Crystal record: MnCN2 (P-6m2)

This crystal was modelled from FeCN2 (P63/mmc) by replacing Fe by Mn.

How was it computed?
Quantum ESPRESSO relaxed the cell in PBEsol, with GBRV 1.5 ultrasoft PBEsol pseudopotentials, cutoffs of 45 Ry for the orbitals and 360 Ry for the density, and Gaussian smearing of 0.1 eV. That geometry also served for the hybrid HSE06 (VASP). A copy was also relaxed with the machine-learned potential SevenNet-l3i5.

Computing times, on virtual CPUs of a shared Intel Xeon server
Method | k-points | One run
PBEsol (Quantum ESPRESSO) | 12×12×2 | 3.1 min on 16 CPUs
r2SCAN (VASP) | 12×12×2 | not given
OFR2 (VASP) | 12×12×2 | not given
HSEsol (VASP) | 7×7×1 | not given
HSE06 (VASP) | 12×12×2 | not given
SevenNet-l3i5 | n/a | 1 s on 1 CPU
PBEsol+DMFT (w2dynamics) | 20×20×6 | not given
One run is the wall time to compute the 16-atom cell from scratch, at fixed geometry with those k-points, plus any analysis of its bands, orbitals and charges, which differs between methods. HSE06 (VASP) takes its exact exchange from every second k-point along each axis. DMFT's k-points and times are for primitive cells, which can have fewer atoms, and one run covers its bands and all the iterations of its loop.

The relaxed crystal lies within 0.1 Å of the higher symmetry P63/mmc. In a test of crystals so near a higher symmetry, about one in twenty had stopped over 1 meV per atom short of its minimum. The formation energy's elemental references include diamond-cubic C and antiferromagnetic fcc Mn. Bulk MnCN2 was computed with one antiparallel order, which can lower its symmetry. At its relaxed geometry under PBEsol, the parallel order ends about 110 meV per magnetic atom higher, and no other order was tried.

Where are the atoms?
The crystal is hexagonal (P-6m2). Its 16-atom cell in extended XYZ format, in Å:
16
Lattice="3.261 0 0 -1.6305 2.8241 0 0 0 19.0315" pbc="T T T"
C 0 1.883 2.379
C 1.631 0.941 7.137
C 0 1.883 11.895
C 1.631 0.941 16.653
N 0 1.883 1.143
N 1.631 0.941 8.377
N 1.631 0.941 5.896
N 0 1.883 3.615
N 0 1.883 10.658
N 1.631 0.941 17.893
N 1.631 0.941 15.412
N 0 1.883 13.131
Mn 0 0 19.015
Mn 0 0 4.774
Mn 0 0 9.499
Mn 0 0 14.29

What does the calculation predict?
Band gap (eV): PBEsol gives 0.27, HSE06 gives 2.65
Formation energy (eV/atom): PBEsol gives −0.022, SevenNet-l3i5 gives −0.085
Volume per atom (Å³): PBEsol gives 10.95, SevenNet-l3i5 gives 11.77
Bulk modulus (GPa): SevenNet-l3i5 gives 64

Dynamical mean-field theory (PBEsol+DMFT in w2dynamics; U = 6.8 eV and J = 0.76 eV on Mn d; a static U of 6 eV on N p) describes the paramagnet at 600 K. Such results depend on U and J, and a gap is typically 0.6 eV off. The paramagnet is an insulator, whose states are 47% Mn d just below the gap and 15% just above. It has a gap of about 2.7 eV and unscreened d moments of up to 4.7 μB.

What is known of its stability?
At 0 K, SevenNet-l3i5 finds no imaginary vibration in a supercell of 64 atoms.